InAg2Sb (P21/m)

This crystal was derived from InAu2Sb (Pm) by rearranging the In and Sb atoms into a pattern of space group P21/m, then replacing Au by Ag.

Structure relaxed by r2SCAN in the program VASP. Relaxed separately: PBEsol (Quantum ESPRESSO) and the machine-learned potential PET-OMat-S.

Computing times, on virtual CPUs of a shared Intel Xeon server
Method | k-points | One run
r2SCAN (VASP) | 6×9×5 | not given
r2SCAN (GPAW) | 6×9×5 | 4.9 min on 8 CPUs
PBEsol (Quantum ESPRESSO) | 6×9×5 | not given
r2SCAN+rVV10 (VASP) | 6×9×5 | not given
HSE06 (VASP) | 6×10×6 | not given
PET-OMat-S | n/a | under 1 s on 1 CPU
One run is the wall time to compute the 8-atom cell from scratch, at fixed geometry with those k-points, plus any analysis of its bands, orbitals and charges, which differs between methods. HSE06 (VASP) takes its exact exchange from every second k-point along each axis.

The cell's proportions changed by 24% as it relaxed. The density of states is a broadened average over interpolated bands, and can be 20% or more from the value at the Fermi level itself.

The crystal is monoclinic (P21/m). Its primitive cell in fractional coordinates:
a, b, c = 6.236, 3.359, 8.673 Å; α, β, γ = 90°, 103.49°, 90°
In 0.3122 0 0.7949
In 0.3322 0.5 0.234
Sb 0.807 0 0.2916
Sb 0.8374 0.5 0.7373
Ag 0.0182 0 0.0207
Ag 0.5114 0 0.5154
Ag 0.6262 0.5 0.0083
Ag 0.133 0.5 0.5136

At 0 K, PET-OMat-S finds no imaginary vibration in a supercell of 64 atoms. In r2SCAN it is unstable against its elements.

Method | Formation energy (eV/atom) | Volume per atom (Å³) | Bulk modulus (GPa) | Density of states at E_F (states/eV per atom)
r2SCAN | 0.053 | 22.08 | n/a | 0.33
PBEsol | 0.026 | 21.21 | n/a | 0.35
PET-OMat-S | 0.034 | 22.58 | 59 | n/a

It has no band gap in r2SCAN. It has none in HSE06 either.